Relaxed structures: Au6ZnGa

The Zn and Ga atoms of Au6ZnGa were arranged in different patterns on the sites that they share. All patterns used one cell of 16 atoms with 4 of these sites, and the atoms and the lattice relaxed.

Au6ZnGa (Fmmm), relaxed in PBEsol (VASP):
{"group": "Fmmm", "cell": {"a": 6.036, "b": 6.445, "c": 13.46}, "sites": [["Au", "8i", 0, 0, 0.2495], ["Au", "16j", 0.25, 0.25, 0.1138], ["Ga", "4b", 0, 0, 0.5], ["Zn", "4a", 0, 0, 0]]}

Au6ZnGa (Cmmm), relaxed in PBEsol (VASP):
{"group": "Cmmm", "cell": {"a": 5.915, "b": 14.874, "c": 2.978}, "sites": [["Au", "4i", 0, 0.2496, 0], ["Au", "8q", 0.2489, 0.1152, 0.5], ["Ga", "2b", 0, 0.5, 0], ["Zn", "2a", 0, 0, 0]]}

Au6ZnGa (Pmmm), relaxed in PBEsol (VASP):
{"group": "Pmmm", "cell": {"a": 2.946, "b": 5.957, "c": 7.461}, "sites": [["Au", "1c", 0, 0, 0.5], ["Au", "1g", 0, 0.5, 0.5], ["Au", "4v", 0.5, 0.2486, 0.2304], ["Ga", "1e", 0, 0.5, 0], ["Zn", "1a", 0, 0, 0]]}
